Relaxed structures: BaSr3Ca4Bi4S2

In BaSr3Ca4Bi4S2, every Ca atom was replaced by Mg, Cd or Pb. Each began in the structure of BaSr3Ca4Bi4S2, and the atoms and the lattice relaxed within its symmetry.

BaSr3Ca4Bi4S2 (Amm2), relaxed in r2SCAN (VASP):
{"group": "Amm2", "cell": {"a": 7.424, "b": 7.425, "c": 17.643}, "sites": [["Ba", "2a", 0, 0, 0.1754], ["Bi", "2a", 0, 0, 0.3731], ["Bi", "2a", 0, 0, 0.6316], ["Bi", "2b", 0.5, 0, 0.1312], ["Bi", "2b", 0.5, 0, 0.8675], ["Ca", "8f", 0.2495, 0.2499, 0.4997], ["S", "2a", 0, 0, 0.995], ["S", "2b", 0.5, 0, 0.5004], ["Sr", "2a", 0, 0, 0.8262], ["Sr", "2b", 0.5, 0, 0.3276], ["Sr", "2b", 0.5, 0, 0.6732]]}

BaSr3Mg4Bi4S2 (Amm2), unstable to distortion according to a learned potential, relaxed in PBEsol (GPAW):
{"group": "Amm2", "cell": {"a": 6.908, "b": 6.911, "c": 17.201}, "sites": [["Ba", "2a", 0, 0, 0.1725], ["Bi", "2a", 0, 0, 0.3782], ["Bi", "2a", 0, 0, 0.6253], ["Bi", "2b", 0.5, 0, 0.1239], ["Bi", "2b", 0.5, 0, 0.8726], ["Mg", "8f", 0.2487, 0.2498, 0.5001], ["S", "2a", 0, 0, 0.9956], ["S", "2b", 0.5, 0, 0.5006], ["Sr", "2a", 0, 0, 0.8296], ["Sr", "2b", 0.5, 0, 0.332], ["Sr", "2b", 0.5, 0, 0.6692]]}

BaSr3Cd4Bi4S2 (Amm2), unstable to distortion according to a learned potential, relaxed in PBEsol (GPAW):
{"group": "Amm2", "cell": {"a": 7.142, "b": 7.145, "c": 17.012}, "sites": [["Ba", "2a", 0, 0, 0.1691], ["Bi", "2a", 0, 0, 0.3786], ["Bi", "2a", 0, 0, 0.6258], ["Bi", "2b", 0.5, 0, 0.1246], ["Bi", "2b", 0.5, 0, 0.8728], ["Cd", "8f", 0.2496, 0.2499, 0.0004], ["S", "2a", 0, 0, 0.9944], ["S", "2b", 0.5, 0, 0.501], ["Sr", "2a", 0, 0, 0.83], ["Sr", "2b", 0.5, 0, 0.3341], ["Sr", "2b", 0.5, 0, 0.6679]]}

BaSr3Pb4Bi4S2 (Amm2), unstable to distortion according to a learned potential, relaxed in PBEsol (GPAW):
{"group": "Amm2", "cell": {"a": 7.661, "b": 7.656, "c": 17.084}, "sites": [["Ba", "2a", 0, 0, 0.8315], ["Bi", "2a", 0, 0, 0.3705], ["Bi", "2a", 0, 0, 0.6264], ["Bi", "2b", 0.5, 0, 0.1302], ["Bi", "2b", 0.5, 0, 0.8665], ["Pb", "8f", 0.2499, 0.2493, 0.9998], ["S", "2a", 0, 0, 0.0094], ["S", "2b", 0.5, 0, 0.4972], ["Sr", "2a", 0, 0, 0.1738], ["Sr", "2b", 0.5, 0, 0.3291], ["Sr", "2b", 0.5, 0, 0.6663]]}

BaSr3Pb4Bi4S2 (Amm2), held on the lattice of BaSr3Ca4Bi4S2, relaxed in r2SCAN (VASP):
{"group": "Amm2", "cell": {"a": 7.424, "b": 7.425, "c": 17.645}, "sites": [["Ba", "2a", 0, 0, 0.1663], ["Bi", "2a", 0, 0, 0.369], ["Bi", "2a", 0, 0, 0.6327], ["Bi", "2b", 0.5, 0, 0.1395], ["Bi", "2b", 0.5, 0, 0.8663], ["Pb", "8f", 0.2495, 0.2482, 0.0019], ["S", "2a", 0, 0, 0.982], ["S", "2b", 0.5, 0, 0.5051], ["Sr", "2a", 0, 0, 0.8233], ["Sr", "2b", 0.5, 0, 0.3364], ["Sr", "2b", 0.5, 0, 0.6716]]}

BaSr3Pb4Bi4S2 (Amm2), held on the lattice of BaSr3Ca4Bi4S2, relaxed in PBEsol (GPAW):
{"group": "Amm2", "cell": {"a": 7.344, "b": 7.346, "c": 17.449}, "sites": [["Ba", "2a", 0, 0, 0.1647], ["Bi", "2a", 0, 0, 0.37], ["Bi", "2a", 0, 0, 0.6301], ["Bi", "2b", 0.5, 0, 0.1393], ["Bi", "2b", 0.5, 0, 0.8689], ["Pb", "8f", 0.2496, 0.247, 0.0026], ["S", "2a", 0, 0, 0.9777], ["S", "2b", 0.5, 0, 0.5074], ["Sr", "2a", 0, 0, 0.8203], ["Sr", "2b", 0.5, 0, 0.3382], ["Sr", "2b", 0.5, 0, 0.6731]]}
